Relaxed structures: AgReO4

Films of AgReO4 with (001) faces were cut to different thicknesses. Each has the bulk's composition, and bare surfaces. The in-plane lattice was held at the bulk's, and all atoms relaxed.

The (001) surface of AgReO4 (I41/a), 5.7 Å film, relaxed in PBEsol (VASP):
12
Lattice="5.3406 0 0 0 5.3406 0 0 0 17.8188" pbc="T T F"
O 3.787 1.793 6.459
O 1.553 3.548 6.459
Re 2.67 2.67 7.458
Ag 0 0 7.685
O 1.746 1.454 8.378
O 3.595 3.886 8.378
O 4.416 1.454 9.441
O 0.924 3.886 9.441
Ag 2.67 0 10.134
Re 0 2.67 10.361
O 1.117 1.793 11.36
O 4.223 3.548 11.36

The (001) surface of AgReO4 (I41/a), 11.3 Å film, relaxed in r2SCAN (VASP):
24
Lattice="5.3609 0 0 0 5.3609 0 0 0 23.4791" pbc="T T F"
O 3.843 1.856 6.373
O 1.518 3.505 6.373
Re 2.68 2.68 7.361
Ag 0 0 7.497
O 1.849 1.448 8.315
O 3.512 3.913 8.315
O 4.575 1.451 9.32
O 0.786 3.91 9.32
Ag 2.68 0 10.254
Re 0 2.68 10.292
O 1.229 1.915 11.275
O 4.131 3.445 11.275
O 4.131 0.765 12.204
O 1.229 4.596 12.204
Re 0 0 13.187
Ag 2.68 2.68 13.225
O 0.786 1.229 14.159
O 4.575 4.132 14.159
O 3.512 1.233 15.165
O 1.849 4.128 15.165
Ag 0 2.68 15.982
Re 2.68 0 16.119
O 1.518 0.824 17.106
O 3.843 4.537 17.106
